Computed properties of TlGeGaF6 (P3)

This crystal was built from TlSnGaF6 (P3) by replacing Sn by Ge.

Method
We optimised the atoms and lattice with plane-wave PBEsol in our DFT code, keeping the symmetry. We then ran the hybrid HSE06 (VASP) on the result. For comparison we relaxed it with the machine-learned potential PET-MAD-S 1.6 and r2SCAN (our DFT code).

Computing times, on virtual CPUs of a shared AMD EPYC server
Method | k-points | One run
PBEsol (our DFT code) | 5×5×5 | 24 s on 1 CPU
r2SCAN (our DFT code) | 5×5×5 | 23 s on 1 CPU
TASK (VASP) | 5×5×5 | not given
HSE06 (VASP) | 3×3×3 | not given
DSH (our DFT code) | 3×3×3 | 65 s on 1 CPU
HSE06+BSE (VASP) | 5×5×5 | not given
PET-MAD-S 1.6 | n/a | under 1 s on 1 CPU
One run is the wall time to compute the 9-atom cell from scratch, at fixed geometry with those k-points, plus any analysis of its bands, orbitals and charges, which differs between methods. One run of DSH (our DFT code) leaves out the run for its permittivity. The time of a method with +BSE in its name includes its semilocal bands and screening, but not the run whose gap it borrows.

Spin-orbit coupling is left out of the properties listed below, though the crystal holds Tl.

Structure
Trigonal, P3 (No. 143), with a = 5.562 Å, c = 5.730 Å
F 3d (0.0038, 0.4497, 0.263), 3d (0.2624, 0.3534, 0.632)
Ga 1b (1/3, 2/3, 0.460)
Ge 1c (2/3, 1/3, 0.479)
Tl 1a (0, 0, 0.973)

Ga has 6 F at 1.87 to 1.97 Å; Ge has 6 F at 2.06 to 2.47 Å.

Properties
Band gap (eV): PBEsol gives 4.31, HSE06 gives 5.71, r2SCAN gives 5.18
Formation energy (eV/atom): PBEsol gives −2.235, PET-MAD-S 1.6 gives −2.437, r2SCAN gives −2.417
Volume per atom (Å³): PBEsol gives 17.05, PET-MAD-S 1.6 gives 17.06, r2SCAN gives 16.73
Mean static permittivity: PBEsol gives 20.3
Bulk modulus (GPa): PBEsol gives 21, r2SCAN gives 21
Harmonic-mean electron mass (m_e): PBEsol gives 0.955, r2SCAN gives 1.068
Mean electronic permittivity: PBEsol gives 2.73, r2SCAN gives 2.59
Shear modulus (GPa): PBEsol gives 9, r2SCAN gives 11

In PBEsol the gap is nearly direct; the valence edge is mainly F p and Ge s. The hybrid DSH in our DFT code disagrees on the band gap, giving 7.70 eV. Excitons were added by the Bethe-Salpeter equation (HSE06+BSE, in VASP), on PBEsol bands moved rigidly to the gap of HSE06. In tests, such excitons' binding energies lay up to 35% above those of published calculations. The ions are held still. In a polar crystal their screening weakens the real binding, at times severalfold if it is well under 1 eV. The equation's k-mesh and limited bands can put its refractive index 5% off, or 10% near the absorption edge. HSE06's gap is often 1 to 3 eV too narrow in a wide-gap crystal, and about 1 eV in a thin film, which puts the excitons too low by as much, and an index up to 15% too high. In HSE06+BSE, the lowest direct exciton's binding energy is 1.16 eV, the lowest bright exciton's energy is 4.58 eV and the mean refractive index at 589 nm is 1.82. The binding energy counts from the smallest direct gap, and that exciton is bright.

Stability
At 0 K, PBEsol finds no imaginary vibration at the zone centre, though r2SCAN finds a vibration that is very soft or unstable.